Relaxed structures: InGaPAs

Biaxial strain was applied to InGaPAs in the (100) plane. Positive strain is tensile. Indices refer to the conventional cell of the ordered crystal (Pm). The atoms and the rest of the lattice relaxed, so that the only stress is the imposed one.

InGaPAs (Pm), -1.2% biaxial strain in the (100) plane, relaxed in PBEsol (Quantum ESPRESSO):
{"group": "Pm", "cell": {"a": 5.817, "b": 4.019, "c": 8.076, "beta": 90.15}, "sites": [["As", "1a", 0.7706, 0, 0.7414], ["As", "1b", 0.2322, 0.5, 0.4824], ["Ga", "1a", 0.9894, 0, 0.4851], ["Ga", "1b", 0.5067, 0.5, 0.2521], ["In", "1a", 0.0084, 0, 0.0158], ["In", "1b", 0.4909, 0.5, 0.7477], ["P", "1a", 0.7317, 0, 0.2592], ["P", "1b", 0.2701, 0.5, 0.0163]]}

InGaPAs (Pm), +1.2% biaxial strain in the (100) plane, relaxed in PBEsol (Quantum ESPRESSO):
{"group": "Pm", "cell": {"a": 5.677, "b": 4.116, "c": 8.272, "beta": 90.15}, "sites": [["As", "1a", 0.7714, 0, 0.7413], ["As", "1b", 0.2323, 0.5, 0.4833], ["Ga", "1a", 0.9892, 0, 0.485], ["Ga", "1b", 0.5056, 0.5, 0.2517], ["In", "1a", 0.0086, 0, 0.0156], ["In", "1b", 0.4918, 0.5, 0.7482], ["P", "1a", 0.7312, 0, 0.2591], ["P", "1b", 0.27, 0.5, 0.0158]]}

InGaPAs (Pm), +2.4% biaxial strain in the (100) plane, relaxed in PBEsol (Quantum ESPRESSO):
{"group": "Pm", "cell": {"a": 5.605, "b": 4.165, "c": 8.37, "beta": 90.15}, "sites": [["As", "1a", 0.7717, 0, 0.7413], ["As", "1b", 0.2323, 0.5, 0.4837], ["Ga", "1a", 0.9891, 0, 0.4849], ["Ga", "1b", 0.5052, 0.5, 0.2515], ["In", "1a", 0.0087, 0, 0.0155], ["In", "1b", 0.4921, 0.5, 0.7485], ["P", "1a", 0.731, 0, 0.2591], ["P", "1b", 0.27, 0.5, 0.0156]]}

InGaPAs (Pm), +2.4% biaxial strain in the (100) plane, other dimensions held, relaxed in PBEsol (Quantum ESPRESSO):
{"group": "Pm", "cell": {"a": 5.748, "b": 4.165, "c": 8.37, "beta": 90.16}, "sites": [["As", "1a", 0.7707, 0, 0.7414], ["As", "1b", 0.2325, 0.5, 0.4838], ["Ga", "1a", 0.9888, 0, 0.485], ["Ga", "1b", 0.5046, 0.5, 0.2515], ["In", "1a", 0.0091, 0, 0.0153], ["In", "1b", 0.4928, 0.5, 0.7485], ["P", "1a", 0.7319, 0, 0.2588], ["P", "1b", 0.2697, 0.5, 0.0156]]}
